Relaxed structures: Nb4AsP3

The P and As atoms of Nb4AsP3 were arranged in different patterns on the sites that they share. All patterns used one cell of 16 atoms with 8 of these sites, and the atoms and the lattice relaxed.

Nb4AsP3 (Cc), Cc order with 50% unlike pairs, relaxed in PBEsol (VASP):
{"group": "Cc", "cell": {"a": 9.475, "b": 9.475, "c": 6.154, "beta": 112.66}, "sites": [["As", "4a", 0.2721, 0.1885, 0.8417], ["Nb", "4a", 0.0592, 0.1875, 0.0063], ["Nb", "4a", 0.065, 0.3155, 0.5008], ["Nb", "4a", 0.3144, 0.4423, 0.0076], ["Nb", "4a", 0.3155, 0.065, 0.5003], ["P", "4a", 0.0226, 0.437, 0.836], ["P", "4a", 0.0236, 0.0631, 0.3449], ["P", "4a", 0.271, 0.3127, 0.3361]]}

Nb4AsP3 (Cm), relaxed in PBEsol (VASP):
{"group": "Cm", "cell": {"a": 11.843, "b": 3.334, "c": 6.732, "beta": 106.5}, "sites": [["As", "2a", 0.1715, 0.5, 0.0857], ["Nb", "2a", 0.0004, 0.5, 0.7469], ["Nb", "2a", 0.2534, 0, 0.3858], ["Nb", "2a", 0.2545, 0, 0.8681], ["Nb", "2a", 0.4993, 0, 0.253], ["P", "2a", 0.1679, 0.5, 0.5839], ["P", "2a", 0.4192, 0.5, 0.4606], ["P", "2a", 0.4207, 0.5, 0.9594]]}

Nb4AsP3 (Cc), Cc order with 38% unlike pairs, relaxed in PBEsol (VASP):
{"group": "Cc", "cell": {"a": 9.477, "b": 9.477, "c": 6.15, "beta": 112.62}, "sites": [["As", "4a", 0.022, 0.0624, 0.3396], ["Nb", "4a", 0.0647, 0.3159, 0.5064], ["Nb", "4a", 0.0648, 0.1936, 0.0013], ["Nb", "4a", 0.307, 0.4356, 0.0022], ["Nb", "4a", 0.3172, 0.0631, 0.5052], ["P", "4a", 0.0213, 0.4385, 0.8379], ["P", "4a", 0.2728, 0.3128, 0.3411], ["P", "4a", 0.2735, 0.187, 0.8401]]}
